Magnetic moments of HfVP (Pnma)

The starting structure is Materials Project mp-1095442.

Method
VASP relaxed the atoms and the lattice in PBE, with PBE PAW potentials (P, V_pv, Hf_pv), a 520 eV cutoff, Gaussian smearing of 0.1 eV and 4×8×4 k-points along the computed cell's own vectors. The spins are collinear and spin–orbit coupling is left out, so no moment has an orbital part. An atom's moment is the part within a sphere round it, so the atoms' moments needn't add up to the cell's.

Computing times, on virtual CPUs of a shared Intel Xeon server
Method | k-points | Work | Runs | Total CPU time
PBE (VASP) | 4×8×4 | 1 cell of 12 atoms, relaxed | 5 | 3.7 h
A total includes any relaxation, mostly from another method's geometry, and further runs for band edges, spin states, other properties or references, whose cells and meshes can differ.

The PBE formation energy is against the pure elements, each relaxed by the same method, and has no fitted corrections. In a test on known compounds, such values lay typically 0.05 eV per atom from measured enthalpies, and over 0.18 in one case of ten. It doesn't show whether the crystal is stable against other compounds.

Structure
The crystal is orthorhombic (Pnma). Its 12-atom cell in extended XYZ format, in Å:
12
Lattice="6.5903 0 0 0 3.4786 0 0 0 7.8526" pbc="T T T"
P 1.719 0.87 6.768
P 5.014 0.87 5.011
P 4.871 2.609 1.084
P 1.576 2.609 2.842
V 4.154 0.87 7.395
V 0.859 0.87 4.384
V 2.436 2.609 0.458
V 5.731 2.609 3.468
Hf 3.556 0.87 2.601
Hf 0.261 0.87 1.326
Hf 3.034 2.609 5.252
Hf 6.33 2.609 6.527

Spin moments in μB, in the same order of atoms:
PBE: 0.00 0.00 0.00 0.00 0.00 0.00 0.00 0.00 0.00 0.00 0.00 0.00

Results
Property | Method and value
Net spin moment of the 12-atom cell | PBE gives 0.00 μB
Formation energy | PBE gives −1.084 eV/atom
Volume | PBE gives 15.00 Å³ per atom

In PBE the state given has no atom with a moment of 0.1 μB or more, and no gap or one of under 0.1 eV. Its spins started with sizes of 2.5 μB on V. The crystal was first relaxed from a start with parallel spins, and two other patterns of signs were then tried at that geometry. Both ended with much the same moments as the first. An order that wasn't tried may lie lower. The relaxation kept the symmetry of the atoms and their starting spins. Any distortions of under 0.02 Å were then averaged out.